Relaxed structures: Hf2Zr2TaS10

One point defect at a time was put into Hf2Zr2TaS10: S vacancy (site 2 of 5); S vacancy (site 5 of 5); O interstitial. The perfect cell has 45 atoms. Its lattice was held, and the atoms relaxed.

Hf2Zr2TaS10 (P-3m1), relaxed in r2SCAN+D3(BJ):
{"group": "P-3m1", "cell": {"a": 3.593, "c": 29.314}, "sites": [["Hf", "2c", 0, 0, 0.3994], ["S", "2d", "1/3", "2/3", 0.1478], ["S", "2d", "1/3", "2/3", 0.3498], ["S", "2d", "1/3", "2/3", 0.5511], ["S", "2d", "1/3", "2/3", 0.7514], ["S", "2d", "1/3", "2/3", 0.9517], ["Ta", "1a", 0, 0, 0], ["Zr", "2c", 0, 0, 0.1983]]}

Hf2Zr2TaS10 (P-3m1), relaxed in rVV10:
{"group": "P-3m1", "cell": {"a": 3.631, "c": 29.258}, "sites": [["Hf", "2c", 0, 0, 0.3995], ["S", "2d", "1/3", "2/3", 0.1474], ["S", "2d", "1/3", "2/3", 0.3492], ["S", "2d", "1/3", "2/3", 0.5502], ["S", "2d", "1/3", "2/3", 0.7505], ["S", "2d", "1/3", "2/3", 0.9508], ["Ta", "1a", 0, 0, 0], ["Zr", "2c", 0, 0, 0.1985]]}

A neutral S vacancy (site 2 of 5) in Hf2Zr2TaS10 (P-3m1), 45-atom cell, relaxed in r2SCAN+D3(BJ):
{"group": "P31m", "cell": {"a": 6.224, "c": 29.314}, "sites": [["Hf", "3c", 0, "2/3", 0.6009], ["Hf", "3c", 0, 0.6667, 0.399], ["S", "1a", 0, 0, 0.1471], ["S", "1a", 0, 0, 0.3495], ["S", "1a", 0, 0, 0.5513], ["S", "1a", 0, 0, 0.7522], ["S", "2b", "1/3", "2/3", 0.1465], ["S", "2b", "1/3", "2/3", 0.3495], ["S", "2b", "1/3", "2/3", 0.5513], ["S", "2b", "1/3", "2/3", 0.7523], ["S", "2b", "1/3", "2/3", 0.9503], ["S", "3c", 0, 0.2914, 0.0463], ["S", "3c", 0, 0.3327, 0.8532], ["S", "3c", 0, "1/3", 0.6504], ["S", "3c", 0, 0.3333, 0.4486], ["S", "3c", 0, 0.3337, 0.2477], ["Ta", "3c", 0, 0.5981, 0.0037], ["Zr", "3c", 0, 0.6666, 0.1975], ["Zr", "3c", 0, 0.6667, 0.8025]]}

A neutral S vacancy (site 2 of 5) in Hf2Zr2TaS10 (P-3m1), 45-atom cell, relaxed in rVV10:
{"group": "P31m", "cell": {"a": 6.29, "c": 29.258}, "sites": [["Hf", "3c", 0, 0.6667, 0.6008], ["Hf", "3c", 0, 0.6667, 0.3992], ["S", "1a", 0, 0, 0.1467], ["S", "1a", 0, 0, 0.3488], ["S", "1a", 0, 0, 0.5505], ["S", "1a", 0, 0, 0.7514], ["S", "2b", "1/3", "2/3", 0.1462], ["S", "2b", "1/3", "2/3", 0.3488], ["S", "2b", "1/3", "2/3", 0.5505], ["S", "2b", "1/3", "2/3", 0.7515], ["S", "2b", "1/3", "2/3", 0.9488], ["S", "3c", 0, 0.291, 0.0469], ["S", "3c", 0, 0.3325, 0.8537], ["S", "3c", 0, 0.3333, 0.4495], ["S", "3c", 0, 0.3333, 0.6511], ["S", "3c", 0, 0.3336, 0.2487], ["Ta", "3c", 0, 0.598, 0.0034], ["Zr", "3c", 0, 0.6665, 0.1978], ["Zr", "3c", 0, 0.6667, 0.8024]]}

A neutral S vacancy (site 5 of 5) in Hf2Zr2TaS10 (P-3m1), 45-atom cell, relaxed in r2SCAN+D3(BJ):
{"group": "P31m", "cell": {"a": 6.224, "c": 29.314}, "sites": [["Hf", "3c", 0, 0.3334, 0.6004], ["Hf", "3c", 0, 0.383, 0.3963], ["S", "1a", 0, 0, 0.0486], ["S", "1a", 0, 0, 0.2492], ["S", "1a", 0, 0, 0.6498], ["S", "1a", 0, 0, 0.8521], ["S", "2b", "1/3", "2/3", 0.0486], ["S", "2b", "1/3", "2/3", 0.2495], ["S", "2b", "1/3", "2/3", 0.4504], ["S", "2b", "1/3", "2/3", 0.6497], ["S", "2b", "1/3", "2/3", 0.8521], ["S", "3c", 0, 0.6667, 0.9519], ["S", "3c", 0, 0.6667, 0.7512], ["S", "3c", 0, 0.6667, 0.1484], ["S", "3c", 0, 0.6672, 0.5505], ["S", "3c", 0, 0.6984, 0.3506], ["Ta", "3c", 0, 0.3333, 0.0002], ["Zr", "3c", 0, 0.3333, 0.8017], ["Zr", "3c", 0, 0.3335, 0.1987]]}

A neutral S vacancy (site 5 of 5) in Hf2Zr2TaS10 (P-3m1), 45-atom cell, relaxed in rVV10:
{"group": "P31m", "cell": {"a": 6.29, "c": 29.258}, "sites": [["Hf", "3c", 0, 0.3333, 0.6003], ["Hf", "3c", 0, 0.3823, 0.3968], ["S", "1a", 0, 0, 0.0494], ["S", "1a", 0, 0, 0.25], ["S", "1a", 0, 0, 0.6504], ["S", "1a", 0, 0, 0.8525], ["S", "2b", "1/3", "2/3", 0.0494], ["S", "2b", "1/3", "2/3", 0.2504], ["S", "2b", "1/3", "2/3", 0.4517], ["S", "2b", "1/3", "2/3", 0.6503], ["S", "2b", "1/3", "2/3", 0.8525], ["S", "3c", 0, 0.6667, 0.951], ["S", "3c", 0, 0.6667, 0.7503], ["S", "3c", 0, 0.6667, 0.1479], ["S", "3c", 0, 0.6674, 0.5496], ["S", "3c", 0, 0.6975, 0.3501], ["Ta", "3c", 0, 0.3333, 0.0002], ["Zr", "3c", 0, 0.3333, 0.8014], ["Zr", "3c", 0, 0.3336, 0.1988]]}

A neutral O interstitial in Hf2Zr2TaS10 (P-3m1), 45-atom cell, relaxed in r2SCAN+D3(BJ):
46
Lattice="-5.3899 3.1119 0 -5.3899 -3.1119 0 0 0 29.3141" pbc="T T T"
Ta -5.389 -3.063 0.004
Ta -7.186 0.049 0.004
Ta -3.593 0.049 0.004
S -8.982 -0.988 1.419
S -5.389 -0.988 1.419
S -1.796 -0.988 1.419
S -7.186 -2.032 4.312
S -3.593 -2.032 4.312
S -5.389 1.08 4.312
Zr -5.389 -3.069 5.789
Zr -7.186 0.043 5.789
Zr -3.593 0.043 5.789
S -8.982 -0.995 7.266
S -5.389 -0.995 7.266
S -1.796 -0.995 7.266
S -7.174 -2.036 10.206
S -3.604 -2.036 10.206
S -5.389 1.069 10.205
Hf -7.198 0.042 11.648
Hf -3.58 0.042 11.648
Hf -5.389 -3.096 11.659
S -8.977 -1.004 13.105
S -5.389 -1.005 13.117
S -1.802 -1.004 13.105
S -5.389 0.411 15.532
S -9.047 0.878 16.212
S -1.732 0.878 16.212
O -5.389 1.324 17.014
Hf -7.127 0.062 17.485
Hf -3.651 0.062 17.485
Hf -5.389 -3.023 17.964
S -8.835 -1.025 19.09
S -1.944 -1.025 19.09
S -5.389 -0.904 19.129
S -7.185 -2.023 22.067
S -3.593 -2.023 22.067
S -5.389 1.092 22.064
Zr -5.389 -3.059 23.537
Zr -7.186 0.052 23.534
Zr -3.592 0.052 23.534
S -8.982 -0.985 25.018
S -5.389 -0.983 25.018
S -1.796 -0.985 25.018
S -7.186 -2.026 27.904
S -3.593 -2.026 27.904
S -5.389 1.086 27.904

A neutral O interstitial in Hf2Zr2TaS10 (P-3m1), 45-atom cell, relaxed in rVV10:
46
Lattice="-5.447 3.1448 0 -5.447 -3.1448 0 0 0 29.258" pbc="T T T"
Ta -5.446 -3.095 0.004
Ta -7.262 0.05 0.004
Ta -3.631 0.05 0.004
S -9.078 -0.998 1.442
S -5.446 -0.998 1.442
S -1.815 -0.998 1.442
S -7.262 -2.054 4.284
S -3.631 -2.054 4.284
S -5.446 1.091 4.284
Zr -5.446 -3.102 5.779
Zr -7.262 0.042 5.778
Zr -3.631 0.042 5.778
S -9.077 -1.006 7.271
S -5.446 -1.006 7.27
S -1.815 -1.006 7.271
S -7.248 -2.055 10.157
S -3.645 -2.055 10.157
S -5.446 1.081 10.155
Hf -5.446 -3.134 11.629
Hf -7.278 0.045 11.616
Hf -3.614 0.045 11.616
S -9.071 -1.012 13.096
S -5.446 -1.015 13.103
S -1.821 -1.012 13.096
S -5.446 0.405 15.459
S -9.14 0.885 16.165
S -1.753 0.885 16.165
O -5.446 1.331 16.995
Hf -7.206 0.065 17.458
Hf -3.686 0.065 17.458
Hf -5.446 -3.053 17.942
S -8.93 -1.033 19.087
S -1.963 -1.033 19.087
S -5.446 -0.92 19.126
S -7.262 -2.043 22.009
S -3.63 -2.043 22.009
S -5.446 1.103 22.004
Zr -5.446 -3.09 23.49
Zr -7.262 0.054 23.491
Zr -3.63 0.054 23.491
S -9.078 -0.995 24.99
S -5.446 -0.993 24.99
S -1.815 -0.995 24.99
S -7.262 -2.046 27.826
S -3.631 -2.046 27.826
S -5.446 1.099 27.826
